Trigonal BaMgAu2V2O8 from first principles

BaMgAu2V2O8 was modelled from BaMgAg2V2O8 (P-3) by replacing Ag by Au.

How was it computed?
Structure relaxed by HSE06 in our DFT code. Relaxed separately: r2SCAN (our DFT code) and local-orbital PBEsol+U (SIESTA; U = 2.5 eV on V 3d).

Computing times, on virtual CPUs of a shared AMD EPYC server
Method | k-points | One run
HSE06 (our DFT code) | 5×5×4 | 37 s on 4 CPUs
r2SCAN (our DFT code) | 5×5×4 | 33 s on 1 CPU
PBEsol+U (SIESTA) | 5×5×4 | not given
r2SCAN+D3(BJ)-ATM (our DFT code) | 5×5×4 | 23 s on 1 CPU
SCAN+rVV10 (VASP) | 5×5×4 | not given
B1WC (VASP) | 3×3×2 | not given
PBEsol+DMFT (w2dynamics) | 8×8×4 | not given
One run is the wall time to compute the 14-atom cell from scratch, at fixed geometry with those k-points, plus any analysis of its bands, orbitals and charges, which differs between methods. Semilocal runs correct the energies, forces and stresses of B1WC (VASP) for a coarse k-mesh, and a single run's time leaves them out. DMFT's k-points and times are for primitive cells, which can have fewer atoms, and one run covers its bands and all the iterations of its loop.

A machine-learned potential finds that this structure, once disturbed, distorts and gains at least 14 meV per atom.

Where are the atoms?
The crystal is trigonal (P-3). Its primitive cell in POSCAR format:
BaMgAu2V2O8
1.0
4.7247 0 -2.7278
-4.7247 0 -2.7278
0 7.5482 0
O Mg V Au Ba
8 1 2 2 1
Direct
0.3333 0.6667 0.9557
0.6667 0.3333 0.0443
0.0758 0.3298 0.6735
0.9242 0.6702 0.3265
0.6702 0.7459 0.6735
0.3298 0.2541 0.3265
0.2541 0.9242 0.6735
0.7459 0.0758 0.3265
0 0 0.5
0.3333 0.6667 0.7375
0.6667 0.3333 0.2625
0.3333 0.6667 0.3101
0.6667 0.3333 0.6899
0 0 0

What does the calculation predict?
Property | Method and value
Band gap (eV) | HSE06 gives 2.85, r2SCAN gives 1.87, PBEsol+U gives 1.68
Formation energy (eV/atom) | HSE06 gives −2.012, r2SCAN gives −2.153
Volume per atom (Å³) | HSE06 gives 13.90, r2SCAN gives 13.77, PBEsol+U gives 13.66
Harmonic-mean electron mass (m_e) | r2SCAN gives 0.845, PBEsol+U gives 0.818

In HSE06 the gap is indirect. Dynamical mean-field theory (PBEsol+DMFT in w2dynamics; U = 5.8 eV and J = 0.64 eV on V d; a static U of 8 eV on O p) describes the paramagnet at 600 K. Such results depend on U and J, and a gap is typically 0.6 eV off. The paramagnet is an insulator, whose states are 3% V d just below the gap and 69% just above. It has a gap of about 1.8 eV and no large unscreened d moment.

What is known of its stability?
At 0 K, HSE06 finds no imaginary vibration at the zone centre, though PBEsol in our DFT code finds it unstable, with imaginary vibration at the zone centre (down to 36i cm⁻¹).